Hexagonal NbW2MoAs4 from first principles

NbW2MoAs4 was derived from NbW2MoP4 (P-6m2; itself made from MoP by substitution) by replacing P by As.

The geometry is from PBEsol (420 eV cutoff) under symmetry constraints. Values from the machine-learned potential MACE-MPA-0 follow a separate relaxation.

Computing times, on virtual CPUs of a shared Intel Xeon (Granite Rapids) server
Method | k-points | One run
PBEsol | 14×14×3 | 96 s on 1 CPU
r2SCAN | 14×14×3 | 63 s on 1 CPU
MACE-MPA-0 | n/a | under 1 s on 1 CPU
One run is the wall time to compute the 8-atom cell from scratch, at fixed geometry with those k-points, plus any analysis of its bands, orbitals and charges, which differs between methods.

The resistivity is only the part that phonons cause in a perfect, ordered crystal, by the Boltzmann equation with harmonic phonons and no thermal expansion. In tests, half of 39 compounds measured 1.2 to 2 times PBEsol's, in part from their defects. A third measured more, carbides often several times as much, and a few somewhat less. Spin-orbit coupling is left out, and can matter with W: in tests with Ta, W, Re, Ir and Pt, leaving it out put the resistivity 4 to 36% low. The mean over directions is the inverse of the mean conductivity, and is near a polycrystal's value.

The crystal is hexagonal (P-6m2). Its primitive cell in JSON:
{"lattice_angstrom": [[3.3294, 0.0, 0.0], [-1.6647, 2.8834, 0.0], [0.0, 0.0, 13.4747]], "species": ["As", "As", "As", "As", "Nb", "Mo", "W", "W"], "fractional": [[0.3333, 0.6667, 0.877], [0.3333, 0.6667, 0.123], [0.3333, 0.6667, 0.3702], [0.3333, 0.6667, 0.6298], [0.0, 0.0, 0.5], [0.0, 0.0, 0.0], [0.0, 0.0, 0.7538], [0.0, 0.0, 0.2462]]}

Method | Formation energy (eV/atom) | Volume per atom (Å³) | Resistivity from phonons at 300 K (mean over directions), in μΩ cm | Bulk modulus (GPa)
PBEsol | −0.235 | 16.17 | 20.7 | 202
MACE-MPA-0 | −0.163 | 16.35 | n/a | 174

It has no band gap in PBEsol, and the states at the Fermi level are mainly W d, Nb d and Mo d.

At 0 K, PBEsol finds no imaginary vibration in a supercell of 144 atoms.